HfPtVS6 (P-31c)

This crystal was modelled from HfZrVS6 (P312; itself made from HfS2 by substitution) by replacing Zr by Pt, then rearranging the V and Pt atoms into a pattern of space group P-31c.

The geometry is from r2SCAN+D3(BJ) (VASP, 500 eV cutoff) under symmetry constraints. Values from rev-vdW-DF2 (VASP) follow a separate relaxation.

Computing times, on virtual CPUs of a shared Intel Xeon server
Method | k-points | One run
r2SCAN+D3(BJ) (VASP) | 6×6×3 | not given
rev-vdW-DF2 (VASP) | 6×6×3 | not given
HSE06+D3(BJ) (VASP) | 4×4×2 | not given
PBEsol+DMFT (w2dynamics) | 6×6×4 | 16 min on 8 CPUs
One run is the wall time to compute the 18-atom cell from scratch, at fixed geometry with those k-points, plus any analysis of its bands, orbitals and charges, which differs between methods. DMFT's k-points and times are for primitive cells, which can have fewer atoms, and one run covers its bands and all the iterations of its loop.

r2SCAN+D3(BJ) tends to overstate a metal's moments. The formation energy's elemental references include the S8 molecule. The density of states is a broadened average over interpolated bands, and can be 20% or more from the value at the Fermi level itself. Bulk HfPtVS6 (P-31c order) was computed with parallel spins. At its relaxed geometry under rev-vdW-DF2, one antiparallel start ends within 15 meV per magnetic atom, so the true order is left open. In r2SCAN+D3(BJ) another ordering, of space group P-31m, lies 17 meV/atom lower. A review of the runs doubts the density of states from r2SCAN+D3(BJ) (VASP), as the average over energy may be far from the value at the Fermi level itself, and can even change the other way.

data_HfPtVS6
_symmetry_space_group_name_H-M 'P-31c'
_symmetry_Int_Tables_number 163
_cell_length_a 5.953
_cell_length_b 5.953
_cell_length_c 11.633
_cell_angle_alpha 90
_cell_angle_beta 90
_cell_angle_gamma 120
loop_
_atom_site_label
_atom_site_fract_x
_atom_site_fract_y
_atom_site_fract_z
S1 0.0026 0.3519 0.3713
V1 0.3333 0.6667 0.25
Pt1 0.6667 0.3333 0.25
Hf1 0 0 0.25

Formation energy (eV/atom): r2SCAN+D3(BJ) gives −1.072, rev-vdW-DF2 gives −0.983
Spin moment per atom (μB): r2SCAN+D3(BJ) gives 0.11, rev-vdW-DF2 gives 0.11
Volume per atom (Å³): r2SCAN+D3(BJ) gives 19.83, rev-vdW-DF2 gives 19.61
Density of states within 0.4 eV of E_F (states/eV per atom): r2SCAN+D3(BJ) gives 0.31, rev-vdW-DF2 gives 0.40

It has no band gap in r2SCAN+D3(BJ), and the states at the Fermi level are mainly V d and S p. Dynamical mean-field theory (PBEsol+DMFT in w2dynamics; U = 4.9 eV and J = 0.64 eV on V d; a static U of 3 eV on S p) describes the paramagnet at 600 K. Such results depend on U and J, and some true Mott insulators stay metals. The paramagnet is a metal whose quasiparticles are damped, so its mass enhancement is rough. It has a mass enhancement of 2.1 and unscreened d moments of up to 1.1 μB.